Crystal record: Zr2MnCoSe2 (R3m)

The starting structure is that of ZrFeTe (F-43m), with Te replaced by Se and Fe replaced by equal parts of Mn and Co in one ordered arrangement.

Method
The geometry is from PBE (GPAW, 650 eV cutoff) under symmetry constraints. Values from the machine-learned potential MACE-MPA-0 follow a separate relaxation.

Computing times, on virtual CPUs of a shared server
Method | k-points | One run
PBE (GPAW) | 11×11×11 | 6 min on 8 CPUs
MACE-MPA-0 | n/a | under 1 s on 1 CPU
One run is the wall time to compute the 6-atom cell from scratch, at fixed geometry with those k-points, plus any analysis of its bands, orbitals and charges, which differs between methods.

The density of states is a broadened average over interpolated bands, and can be 20% or more from the value at the Fermi level itself. The orbitals' densities at the program's own Fermi level add up to more than the PBE density of states. Two such values in three are over 10% too low, and some by half. The properties listed below are for a state with no moment on Co or Mn. The formation energy's elemental references include antiferromagnetic fcc Mn.

Structure
The crystal is trigonal (R3m). Its primitive cell in extended XYZ format, in Å:
6
Lattice="-4.1602 0 0 2.0801 -3.6028 0 0 2.4019 6.7336" pbc="T T T"
Mn 0 -2.402 0.809
Co -2.08 -1.201 4.237
Se 0 0 0.058
Se 0 -2.402 3.313
Zr -2.08 -1.201 1.669
Zr 0 0 5.064

Stability
At 0 K, MACE-MPA-0 finds no imaginary vibration in a supercell of 24 atoms.

Properties
Property | PBE | MACE-MPA-0
Formation energy (eV/atom) | −0.522 | −0.447
Volume per atom (Å³) | 16.82 | 17.15
Bulk modulus (GPa) | n/a | 162
Density of states at E_F (states/eV per atom) | 0.06 | n/a

It has no band gap in PBE.